Relaxed structures: ZrSiC2

Biaxial strain was applied to ZrSiC2 in the (0001) plane. Positive strain is tensile. Indices refer to the conventional cell of the ordered crystal (P63mc). The atoms and the rest of the lattice relaxed, so that the only stress is the imposed one.

ZrSiC2 (P63mc), -2.4% biaxial strain in the (0001) plane, relaxed in PBEsol (GPAW):
{"group": "P6_3mc", "cell": {"a": 3.207, "c": 11.361}, "sites": [["C", "2a", 0, 0, 0.4808], ["C", "2b", "1/3", "2/3", 0.7638], ["Si", "2a", 0, 0, 0.3132], ["Zr", "2b", "1/3", "2/3", 0.5663]]}

ZrSiC2 (P63mc), -1.2% biaxial strain in the (0001) plane, relaxed in PBEsol (GPAW):
{"group": "P6_3mc", "cell": {"a": 3.246, "c": 11.29}, "sites": [["C", "2a", 0, 0, 0.4817], ["C", "2b", "1/3", "2/3", 0.7637], ["Si", "2a", 0, 0, 0.3131], ["Zr", "2b", "1/3", "2/3", 0.5654]]}

ZrSiC2 (P63mc), +1.2% biaxial strain in the (0001) plane, relaxed in PBEsol (GPAW):
{"group": "P6_3mc", "cell": {"a": 3.325, "c": 11.144}, "sites": [["C", "2a", 0, 0, 0.4837], ["C", "2b", "1/3", "2/3", 0.7634], ["Si", "2a", 0, 0, 0.3132], ["Zr", "2b", "1/3", "2/3", 0.5637]]}

ZrSiC2 (P63mc), +2.4% biaxial strain in the (0001) plane, relaxed in PBEsol (GPAW):
{"group": "P6_3mc", "cell": {"a": 3.365, "c": 11.069}, "sites": [["C", "2a", 0, 0, 0.4848], ["C", "2b", "1/3", "2/3", 0.7632], ["Si", "2a", 0, 0, 0.3133], ["Zr", "2b", "1/3", "2/3", 0.5628]]}

ZrSiC2 (P63mc), +2.4% biaxial strain in the (0001) plane, other dimensions held, relaxed in PBEsol (GPAW):
{"group": "P6_3mc", "cell": {"a": 3.365, "c": 11.219}, "sites": [["C", "2a", 0, 0, 0.4843], ["C", "2b", "1/3", "2/3", 0.7629], ["Si", "2a", 0, 0, 0.3137], ["Zr", "2b", "1/3", "2/3", 0.563]]}
